Crystal record: Sr5Cr5O14 (P-3m1)

The starting structure is that of Ba5Cr5O14 (C2/m), with Ba replaced by Sr.

Method
VASP relaxed the atoms and the lattice in PBE+U, with PBE PAW potentials (O, Cr_pv, Sr_sv), a 520 eV cutoff, Gaussian smearing of 0.05 eV, U = 3.7 eV on Cr d and 5×5×2 k-points along the computed cell's own vectors. r2SCAN was run once at that geometry, with no U, from the same starting spins. Its potential for Cr has the 3p shell in the core. The spins are collinear and spin–orbit coupling is left out, so no moment has an orbital part. An atom's moment is the part within a sphere round it, so the atoms' moments needn't add up to the cell's. In a test, such moments on V to Ni lay typically 0.2 to 0.4 μB from measured ordered moments. In a test, a search of spin orders like the one below ended with antiparallel spins for three in four known antiferromagnets, and with parallel ones for seven in eight ferromagnets.

Computing times, on virtual CPUs of a shared Intel Xeon server
Method | k-points | Work | Runs | Total CPU time
PBE+U (VASP) | 5×5×2 | 1 cell of 24 atoms, relaxed | 9 | 6.1 h
r2SCAN (VASP) | 5×5×2 | 1 cell of 24 atoms, fixed geometry | 1 | 65 min
A total includes any relaxation, mostly from another method's geometry, and further runs for band edges, spin states, other properties or references, whose cells and meshes can differ.

In a metal, r2SCAN tends to overstate moments. The PBE+U formation energy is against the pure elements, each relaxed by the same method but with no U on Cr. It includes the fitted corrections of Wang et al. (2021) that the Materials Project uses: −0.687 eV for each O and −1.999 eV for each Cr. In a test on known compounds, such values lay typically 0.05 eV per atom from measured enthalpies, and over 0.18 in one case of ten. It doesn't show whether the crystal is stable against other compounds.

Structure
The crystal is trigonal, P-3m1 (No. 164), with a = 5.659 Å, c = 11.753 Å. These and the sites are of the conventional cell, and the computed one has 24 atoms.

Element | Site | Position | Spin moment in PBE+U (μB) | Spin moment in r2SCAN (μB)
O | 2d | 2/3, 1/3, 0.0225 | −0.07 | −0.03
O | 6i | 0.1647, 0.3293, 0.1796 | −0.02 | 0.00
O | 6i | 0.3151, 0.1575, 0.3931 | −0.01 | 0.00
Cr | 2d | 1/3, 2/3, 0.1224 | 1.68 | 1.45
Cr | 2c | 0, 0, 0.2858 | −2.85 | −2.72
Cr | 1b | 0, 0, 1/2 | 2.72 | 2.56
Sr | 1a | 0, 0, 0 | 0.00 | 0.00
Sr | 2d | 2/3, 1/3, 0.2379 | 0.00 | 0.00
Sr | 2d | 1/3, 2/3, 0.4366 | 0.00 | 0.00

Results
Net spin moment of the 24-atom cell: PBE+U gives 0.00 μB, r2SCAN gives 0.00 μB
Formation energy: PBE+U gives −2.640 eV/atom
Volume: PBE+U gives 13.58 Å³ per atom

In PBE+U the state given has antiparallel spins that cancel, and no gap or one of under 0.1 eV. Its spins started with sizes of 4 μB on Cr. The crystal was first relaxed from a start with parallel spins, and two other patterns of signs were then tried at that geometry. The lower lay 47 meV per atom of Cr below the first state, so it was relaxed in its turn and is the one given. The first had parallel spins, with a net moment of 12.00 μB for this cell. An order that wasn't tried may lie lower. The relaxation kept the symmetry of the atoms and their starting spins. Any distortions of under 0.02 Å were then averaged out. The crystal started in the space group C2/m and ended in P-3m1. That change may belong to this one state at 0 K, and need not be seen in a sample.